Relaxed structures: SnGeSe2

Sheets with different numbers of (001) layers were taken from layered SnGeSe2, stacked as in the bulk. Indices refer to the conventional cell of the ordered crystal (Pmc21). Each sheet stands free in vacuum, and its atoms and in-plane lattice relaxed.

SnGeSe2 (Pmc21), relaxed in rVV10:
{"group": "Pmc2_1", "cell": {"a": 4.088, "b": 4.56, "c": 11.555}, "sites": [["Ge", "2a", 0, 0.1228, 0.6278], ["Se", "2a", 0, 0.2176, 0.8484], ["Se", "2b", 0.5, 0.2515, 0.1399], ["Sn", "2b", 0.5, 0.3657, 0.384]]}

A sheet of SnGeSe2 (Pmc21), 1 layer, relaxed in rVV10:
4
Lattice="4.4631 0 0 0 4.1458 0 0 0 15.9692" pbc="T T F"
Sn 1.557 2.073 6.664
Se 3.526 0 6.8
Ge 3.894 0 9.354
Se 1.182 2.073 9.394
